Relaxed structures: InGa2BAs4

In InGa2BAs4, every As atom was replaced by P or Sb. Each began in the structure of InGa2BAs4, and the atoms and the lattice relaxed within its symmetry.

InGa2BAs4 (R3m), relaxed in PBEsol (VASP):
{"group": "R3m", "cell": {"a": 3.925, "c": 39.052}, "sites": [["As", "3a", 0, 0, 0.1985], ["As", "3a", 0, 0, 0.4361], ["As", "3a", 0, 0, 0.6848], ["As", "3a", 0, 0, 0.9334], ["B", "3a", 0, 0, 0.2511], ["Ga", "3a", 0, 0, 0.7473], ["Ga", "3a", 0, 0, 0.9961], ["In", "3a", 0, 0, 0.5027]]}

InGa2BP4 (R3m), relaxed in r2SCAN (VASP):
{"group": "R3m", "cell": {"a": 3.782, "c": 37.578}, "sites": [["B", "3a", 0, 0, 0.2507], ["Ga", "3a", 0, 0, 0.7472], ["Ga", "3a", 0, 0, 0.996], ["In", "3a", 0, 0, 0.503], ["P", "3a", 0, 0, 0.199], ["P", "3a", 0, 0, 0.4359], ["P", "3a", 0, 0, 0.6848], ["P", "3a", 0, 0, 0.9335]]}

InGa2BP4 (R3m), relaxed in PBEsol (VASP):
{"group": "R3m", "cell": {"a": 3.761, "c": 37.502}, "sites": [["B", "3a", 0, 0, 0.749], ["Ga", "3a", 0, 0, 0.0041], ["Ga", "3a", 0, 0, 0.2529], ["In", "3a", 0, 0, 0.4971], ["P", "3a", 0, 0, 0.0667], ["P", "3a", 0, 0, 0.3153], ["P", "3a", 0, 0, 0.564], ["P", "3a", 0, 0, 0.8008]]}

InGa2BSb4 (R3m), relaxed in PBEsol (VASP):
{"group": "R3m", "cell": {"a": 4.233, "c": 42.163}, "sites": [["B", "3a", 0, 0, 0.7483], ["Ga", "3a", 0, 0, 0.0038], ["Ga", "3a", 0, 0, 0.2526], ["In", "3a", 0, 0, 0.4976], ["Sb", "3a", 0, 0, 0.0665], ["Sb", "3a", 0, 0, 0.3151], ["Sb", "3a", 0, 0, 0.5638], ["Sb", "3a", 0, 0, 0.8023]]}

InGa2BP4 (R3m), held on the lattice of InGa2BAs4, relaxed in r2SCAN (VASP):
{"group": "R3m", "cell": {"a": 3.942, "c": 39.081}, "sites": [["B", "3a", 0, 0, 0.2494], ["Ga", "3a", 0, 0, 0.7475], ["Ga", "3a", 0, 0, 0.9962], ["In", "3a", 0, 0, 0.504], ["P", "3a", 0, 0, 0.1986], ["P", "3a", 0, 0, 0.4361], ["P", "3a", 0, 0, 0.6848], ["P", "3a", 0, 0, 0.9334]]}

InGa2BP4 (R3m), held on the lattice of InGa2BAs4, relaxed in PBEsol (VASP):
{"group": "R3m", "cell": {"a": 3.925, "c": 39.052}, "sites": [["B", "3a", 0, 0, 0.2497], ["Ga", "3a", 0, 0, 0.7474], ["Ga", "3a", 0, 0, 0.996], ["In", "3a", 0, 0, 0.5039], ["P", "3a", 0, 0, 0.1988], ["P", "3a", 0, 0, 0.4362], ["P", "3a", 0, 0, 0.6847], ["P", "3a", 0, 0, 0.9332]]}
